Relaxed structures: Ba2ZnO3

In Ba2ZnO3, one Zn atom in 4 was replaced by B, Ge or Au. All runs used one cell of 24 atoms, in which the atoms and the lattice relaxed.

B substituting for Zn in Ba2ZnO3 (C2/c), 1 in 4, spin-polarized, relaxed in r2SCAN:
24
Lattice="-5.6949 0.0109 -0.0788 -2.8582 5.7624 -0.1333 0.608 0.2057 -12.5301" pbc="T T T"
O -6.711 4.759 -12.258
Ba -3.676 4.677 -11.903
O -3.22 1.988 -10.895
Ba -0.704 2.443 -10.754
Zn -6.466 5.85 -10.62
O -5.199 4.734 -9.573
O -5.164 0.233 -9.344
Zn -1.173 0.17 -8.354
Ba -3.974 2.496 -8.306
O -1.41 2.111 -7.968
Ba -6.85 4.725 -7.351
O -3.961 4.813 -6.824
O -4.104 1.267 -5.701
Ba -1.194 1.361 -5.352
O -6.82 3.926 -4.691
Ba -3.997 3.659 -4.517
Zn -6.92 5.837 -4.261
O -0.087 0.421 -2.981
O -2.526 0.749 -3.031
B -1.387 0.129 -2.176
O -4.434 4.447 -2.101
Ba -6.932 3.296 -2.014
O -1.353 0.87 -0.877
Ba -4.224 1.024 -0.921

B substituting for Zn in Ba2ZnO3 (C2/c), 1 in 4, spin-polarized, relaxed in PBEsol (doubtful):
24
Lattice="-5.6111 0.0025 -0.068 -2.8078 5.6769 -0.1087 0.621 0.1641 -12.3973" pbc="T T T"
O -6.369 4.7 -12.179
Ba -3.482 4.588 -11.67
O -3.377 2.053 -10.797
Ba -0.711 2.407 -10.607
Zn -6.275 5.783 -10.498
O -5.165 4.527 -9.429
O -2.349 5.769 -9.438
Zn -1.193 0.124 -8.3
Ba -3.966 2.408 -8.169
O -1.333 2.065 -7.907
Ba -6.793 4.614 -7.265
O -3.906 4.702 -6.738
O -4.023 1.24 -5.628
Ba -1.2 1.307 -5.307
O -6.779 3.808 -4.609
Ba -4 3.59 -4.47
Zn -6.819 5.716 -4.194
O -5.645 0.454 -2.971
O -2.465 0.616 -2.94
B -1.287 0.09 -2.098
Ba -6.881 3.279 -2.003
O -4.194 4.294 -1.966
Ba -4.091 1.101 -0.895
O -1.271 0.886 -0.812

Ge substituting for Zn in Ba2ZnO3 (C2/c), 1 in 4, relaxed in r2SCAN:
24
Lattice="-5.8501 0.0869 -0.1497 -3.0093 5.7655 -0.1549 0.4797 0.1644 -12.7053" pbc="T T T"
O -6.862 4.747 -12.455
Ba -3.783 4.639 -11.76
O -3.51 2.09 -11.138
Zn -6.763 5.933 -10.882
Ba -0.94 2.452 -10.841
O -5.442 0.256 -9.674
O -5.557 4.838 -9.72
Zn -1.267 0.158 -8.475
Ba -4.255 2.5 -8.442
O -1.621 2.081 -8.143
Ba -7.214 4.779 -7.55
O -4.138 4.783 -7.029
O -4.515 1.308 -6.091
Ba -1.349 1.357 -5.488
O -6.989 4.102 -4.908
Ba -4.24 3.599 -4.694
Zn -4.225 0.253 -4.367
O -3.125 1.626 -3.517
O -0.132 0.193 -3.108
Ba -7.395 3.369 -2.243
Ge -4.6 5.487 -2.171
O -4.031 3.805 -1.56
Ba -4.35 1.162 -1.113
O -1.246 0.919 -0.595

Ge substituting for Zn in Ba2ZnO3 (C2/c), 1 in 4, relaxed in PBEsol:
24
Lattice="-5.7855 0.077 -0.1217 -2.9669 5.7197 -0.1347 0.5316 0.153 -12.5642" pbc="T T T"
O -6.739 4.697 -12.3
Ba -3.693 4.599 -11.62
O -3.419 2.078 -10.998
Ba -0.877 2.427 -10.708
Zn -6.63 5.878 -10.731
O -5.448 4.751 -9.579
O -5.345 0.266 -9.547
Zn -1.222 0.151 -8.369
Ba -4.163 2.472 -8.327
O -1.569 2.071 -8.04
Ba -7.092 4.728 -7.426
O -4.035 4.733 -6.906
O -4.409 1.288 -6.005
Ba -1.286 1.34 -5.416
O -6.859 4.029 -4.822
Ba -4.161 3.552 -4.612
Zn -4.124 0.22 -4.292
O -3.024 1.594 -3.437
O -0.102 0.168 -3.086
Ba -7.318 3.352 -2.162
Ge -4.572 5.457 -2.149
O -4.027 3.738 -1.528
Ba -4.319 1.156 -1.079
O -1.249 0.933 -0.576

Au substituting for Zn in Ba2ZnO3 (C2/c), 1 in 4, spin-polarized, relaxed in r2SCAN:
24
Lattice="-5.8478 0.0576 0.0766 -2.9799 5.7815 0.0276 0.9617 0.0157 -12.6647" pbc="T T T"
O -6.612 4.712 -12.086
Ba -3.528 4.605 -11.614
O -3.246 2.02 -10.897
Ba -0.641 2.399 -10.678
Zn -3.475 0.09 -10.515
O -5.119 0.11 -9.409
O -5.183 4.756 -9.424
Zn -0.906 0.052 -8.38
Ba -3.852 2.402 -8.209
O -1.205 1.981 -8.004
Ba -6.789 4.645 -7.215
O -3.727 4.684 -6.752
O -3.914 1.168 -5.868
Ba -0.926 1.228 -5.351
O -6.46 3.895 -4.617
Ba -3.879 3.476 -4.44
Zn -6.831 5.809 -4.219
O -2.656 1.396 -3.167
O -8.462 5.724 -3.202
Au -4.861 5.59 -2.102
Ba -7.406 3.502 -1.784
O -4.495 3.689 -1.479
Ba -4.551 1.19 -0.905
O -1.512 1.193 -0.332

Au substituting for Zn in Ba2ZnO3 (C2/c), 1 in 4, spin-polarized, relaxed in PBEsol:
24
Lattice="-5.7736 0.0542 0.0784 -2.939 5.7359 0.0335 0.9551 0.0055 -12.5416" pbc="T T T"
O -6.513 4.666 -11.979
Ba -3.468 4.573 -11.509
O -3.192 2.01 -10.793
Ba -0.617 2.373 -10.578
Zn -3.414 0.085 -10.415
O -5.049 0.124 -9.311
O -5.108 4.675 -9.327
Zn -0.905 0.048 -8.293
Ba -3.809 2.378 -8.132
O -1.202 1.971 -7.913
Ba -6.709 4.6 -7.14
O -3.684 4.637 -6.662
O -3.875 1.147 -5.815
Ba -0.917 1.21 -5.304
O -6.395 3.834 -4.571
Ba -3.828 3.439 -4.386
Zn -6.73 5.744 -4.166
O -8.368 5.651 -3.151
O -2.622 1.395 -3.141
Au -4.77 5.548 -2.087
Ba -7.294 3.465 -1.753
O -4.426 3.649 -1.465
Ba -4.471 1.183 -0.882
O -1.497 1.195 -0.306
